Relaxed structures: MgCdHg4S6

A uniaxial stress strained MgCdHg4S6 along [100]. Positive strain is tensile. Indices refer to the conventional cell of the ordered crystal (Cm). The atoms and the rest of the lattice relaxed, so that the only stress is the imposed one.

MgCdHg4S6 (Cm), relaxed in HSE06 (VASP):
{"group": "Cm", "cell": {"a": 7.199, "b": 12.47, "c": 6.787, "beta": 90.01}, "sites": [["Cd", "2a", 0.336, 0, 0.9979], ["Hg", "4b", 0.1677, 0.1665, 0.5009], ["Hg", "4b", 0.3307, 0.3351, 0.9984], ["Mg", "2a", 0.1671, 0.5, 0.4993], ["S", "2a", 0.1642, 0.5, 0.1375], ["S", "2a", 0.3455, 0, 0.6217], ["S", "4b", 0.1667, 0.1659, 0.1214], ["S", "4b", 0.3286, 0.3389, 0.6197]]}

MgCdHg4S6 (Cm), -1.6% uniaxial strain along [100], relaxed in HSE06 (VASP):
{"group": "Cm", "cell": {"a": 7.084, "b": 12.565, "c": 6.811, "beta": 90.02}, "sites": [["Cd", "2a", 0.1638, 0.5, 0.0025], ["Hg", "4b", 0.1696, 0.1649, 0.003], ["Hg", "4b", 0.3323, 0.3337, 0.5003], ["Mg", "2a", 0.3331, 0, 0.5011], ["S", "2a", 0.1576, 0.5, 0.3772], ["S", "2a", 0.3319, 0, 0.8614], ["S", "4b", 0.1753, 0.1613, 0.3794], ["S", "4b", 0.3296, 0.334, 0.8777]]}

MgCdHg4S6 (Cm), -1.6% uniaxial strain along [100], relaxed in PBEsol (VASP):
{"group": "Cm", "cell": {"a": 7.035, "b": 12.476, "c": 6.768, "beta": 90.01}, "sites": [["Cd", "2a", 0.1643, 0.5, 0.0025], ["Hg", "4b", 0.1695, 0.1651, 0.0033], ["Hg", "4b", 0.3321, 0.3339, 0.5005], ["Mg", "2a", 0.333, 0, 0.5013], ["S", "2a", 0.1587, 0.5, 0.3757], ["S", "2a", 0.3326, 0, 0.863], ["S", "4b", 0.1747, 0.1621, 0.3791], ["S", "4b", 0.3294, 0.3343, 0.8774]]}

MgCdHg4S6 (Cm), -1.6% uniaxial strain along [100], relaxed in r2SCAN (VASP):
{"group": "Cm", "cell": {"a": 7.085, "b": 12.566, "c": 6.818, "beta": 90.02}, "sites": [["Cd", "2a", 0.1634, 0.5, 0.0028], ["Hg", "4b", 0.17, 0.1648, 0.0035], ["Hg", "4b", 0.3319, 0.3337, 0.5002], ["Mg", "2a", 0.3334, 0, 0.5014], ["S", "2a", 0.1566, 0.5, 0.3763], ["S", "2a", 0.3326, 0, 0.86], ["S", "4b", 0.1758, 0.1607, 0.3798], ["S", "4b", 0.3293, 0.3344, 0.8778]]}

MgCdHg4S6 (Cm), -0.8% uniaxial strain along [100], relaxed in HSE06 (VASP):
{"group": "Cm", "cell": {"a": 7.142, "b": 12.517, "c": 6.799, "beta": 90.02}, "sites": [["Cd", "2a", 0.1639, 0.5, 0.0023], ["Hg", "4b", 0.1695, 0.1649, 0.0023], ["Hg", "4b", 0.3323, 0.3336, 0.4997], ["Mg", "2a", 0.333, 0, 0.5009], ["S", "2a", 0.156, 0.5, 0.3778], ["S", "2a", 0.3339, 0, 0.862], ["S", "4b", 0.1733, 0.1612, 0.3799], ["S", "4b", 0.3315, 0.334, 0.8782]]}

MgCdHg4S6 (Cm), -0.8% uniaxial strain along [100], relaxed in PBEsol (VASP):
{"group": "Cm", "cell": {"a": 7.092, "b": 12.426, "c": 6.756, "beta": 90.01}, "sites": [["Cd", "2a", 0.1647, 0.5, 0.0024], ["Hg", "4b", 0.1696, 0.1651, 0.0025], ["Hg", "4b", 0.3318, 0.3337, 0.4998], ["Mg", "2a", 0.3328, 0, 0.5012], ["S", "2a", 0.157, 0.5, 0.3763], ["S", "2a", 0.3349, 0, 0.8636], ["S", "4b", 0.1724, 0.1619, 0.3795], ["S", "4b", 0.3315, 0.3343, 0.8779]]}

MgCdHg4S6 (Cm), -0.8% uniaxial strain along [100], relaxed in r2SCAN (VASP):
{"group": "Cm", "cell": {"a": 7.143, "b": 12.515, "c": 6.806, "beta": 90.02}, "sites": [["Cd", "2a", 0.1637, 0.5, 0.0027], ["Hg", "4b", 0.17, 0.1649, 0.0027], ["Hg", "4b", 0.3318, 0.3336, 0.4995], ["Mg", "2a", 0.3331, 0, 0.5013], ["S", "2a", 0.1547, 0.5, 0.3769], ["S", "2a", 0.3348, 0, 0.8606], ["S", "4b", 0.1736, 0.1606, 0.3802], ["S", "4b", 0.3314, 0.3344, 0.8782]]}

MgCdHg4S6 (Cm), +0.8% uniaxial strain along [100], relaxed in HSE06 (VASP):
{"group": "Cm", "cell": {"a": 7.257, "b": 12.423, "c": 6.774, "beta": 90.01}, "sites": [["Cd", "2a", 0.3359, 0, 0.9982], ["Hg", "4b", 0.1676, 0.1666, 0.5014], ["Hg", "4b", 0.3309, 0.3351, 0.999], ["Mg", "2a", 0.1672, 0.5, 0.4995], ["S", "2a", 0.1624, 0.5, 0.1369], ["S", "2a", 0.3469, 0, 0.6211], ["S", "4b", 0.1649, 0.1659, 0.1209], ["S", "4b", 0.3303, 0.3389, 0.6193]]}

MgCdHg4S6 (Cm), +0.8% uniaxial strain along [100], relaxed in PBEsol (VASP):
{"group": "Cm", "cell": {"a": 7.206, "b": 12.328, "c": 6.73, "beta": 90.01}, "sites": [["Cd", "2a", 0.3349, 0, 0.998], ["Hg", "4b", 0.1684, 0.1666, 0.5013], ["Hg", "4b", 0.3306, 0.3348, 0.9989], ["Mg", "2a", 0.1674, 0.5, 0.4993], ["S", "2a", 0.1611, 0.5, 0.1353], ["S", "2a", 0.3461, 0, 0.6224], ["S", "4b", 0.1646, 0.1656, 0.1212], ["S", "4b", 0.3317, 0.3383, 0.6196]]}

MgCdHg4S6 (Cm), +0.8% uniaxial strain along [100], relaxed in r2SCAN (VASP):
{"group": "Cm", "cell": {"a": 7.258, "b": 12.415, "c": 6.78, "beta": 90.02}, "sites": [["Cd", "2a", 0.336, 0, 0.9978], ["Hg", "4b", 0.1681, 0.1666, 0.5017], ["Hg", "4b", 0.3304, 0.335, 0.9987], ["Mg", "2a", 0.1672, 0.5, 0.499], ["S", "2a", 0.1612, 0.5, 0.1382], ["S", "2a", 0.3486, 0, 0.6219], ["S", "4b", 0.1648, 0.1655, 0.1208], ["S", "4b", 0.3302, 0.3395, 0.6188]]}

MgCdHg4S6 (Cm), +1.6% uniaxial strain along [100], relaxed in HSE06 (VASP):
{"group": "Cm", "cell": {"a": 7.315, "b": 12.376, "c": 6.761, "beta": 90.01}, "sites": [["Cd", "2a", 0.3359, 0, 0.9985], ["Hg", "4b", 0.1675, 0.1666, 0.5019], ["Hg", "4b", 0.3311, 0.3351, 0.9996], ["Mg", "2a", 0.1672, 0.5, 0.4998], ["S", "2a", 0.1608, 0.5, 0.1365], ["S", "2a", 0.3483, 0, 0.6206], ["S", "4b", 0.1633, 0.1659, 0.1204], ["S", "4b", 0.332, 0.3389, 0.6188]]}

MgCdHg4S6 (Cm), +1.6% uniaxial strain along [100], relaxed in PBEsol (VASP):
{"group": "Cm", "cell": {"a": 7.264, "b": 12.28, "c": 6.717, "beta": 90.01}, "sites": [["Cd", "2a", 0.3348, 0, 0.9982], ["Hg", "4b", 0.1684, 0.1667, 0.5019], ["Hg", "4b", 0.3306, 0.3348, 0.9996], ["Mg", "2a", 0.1675, 0.5, 0.4996], ["S", "2a", 0.1592, 0.5, 0.1348], ["S", "2a", 0.3476, 0, 0.6218], ["S", "4b", 0.1628, 0.1656, 0.1207], ["S", "4b", 0.3336, 0.3384, 0.6192]]}

MgCdHg4S6 (Cm), +1.6% uniaxial strain along [100], relaxed in r2SCAN (VASP):
{"group": "Cm", "cell": {"a": 7.315, "b": 12.367, "c": 6.767, "beta": 90.02}, "sites": [["Cd", "2a", 0.3359, 0, 0.998], ["Hg", "4b", 0.168, 0.1666, 0.5023], ["Hg", "4b", 0.3306, 0.3351, 0.9994], ["Mg", "2a", 0.1673, 0.5, 0.4992], ["S", "2a", 0.1594, 0.5, 0.1377], ["S", "2a", 0.3501, 0, 0.6214], ["S", "4b", 0.1631, 0.1654, 0.1203], ["S", "4b", 0.332, 0.3396, 0.6184]]}

MgCdHg4S6 (Cm), +1.6% uniaxial strain along [100], other dimensions held, relaxed in HSE06 (VASP):
{"group": "Cm", "cell": {"a": 7.315, "b": 12.469, "c": 6.787, "beta": 90.02}, "sites": [["Cd", "2a", 0.3359, 0, 0.9986], ["Hg", "4b", 0.1676, 0.1667, 0.5019], ["Hg", "4b", 0.3311, 0.335, 0.9997], ["Mg", "2a", 0.1672, 0.5, 0.4997], ["S", "2a", 0.162, 0.5, 0.1361], ["S", "2a", 0.3471, 0, 0.6207], ["S", "4b", 0.1644, 0.1659, 0.1205], ["S", "4b", 0.3309, 0.3388, 0.6189]]}

MgCdHg4S6 (Cm), +1.6% uniaxial strain along [100], other dimensions held, relaxed in PBEsol (VASP):
{"group": "Cm", "cell": {"a": 7.264, "b": 12.377, "c": 6.743, "beta": 90.01}, "sites": [["Cd", "2a", 0.3349, 0, 0.9983], ["Hg", "4b", 0.1681, 0.1666, 0.5019], ["Hg", "4b", 0.3309, 0.3347, 0.9996], ["Mg", "2a", 0.1673, 0.5, 0.4995], ["S", "2a", 0.1607, 0.5, 0.1343], ["S", "2a", 0.3462, 0, 0.6219], ["S", "4b", 0.1642, 0.1656, 0.1207], ["S", "4b", 0.3322, 0.3382, 0.6193]]}

MgCdHg4S6 (Cm), +1.6% uniaxial strain along [100], other dimensions held, relaxed in r2SCAN (VASP):
{"group": "Cm", "cell": {"a": 7.315, "b": 12.465, "c": 6.793, "beta": 90.02}, "sites": [["Cd", "2a", 0.336, 0, 0.9981], ["Hg", "4b", 0.1679, 0.1666, 0.5023], ["Hg", "4b", 0.3307, 0.335, 0.9995], ["Mg", "2a", 0.1671, 0.5, 0.4992], ["S", "2a", 0.1607, 0.5, 0.1374], ["S", "2a", 0.3487, 0, 0.6214], ["S", "4b", 0.1644, 0.1655, 0.1203], ["S", "4b", 0.3307, 0.3394, 0.6185]]}
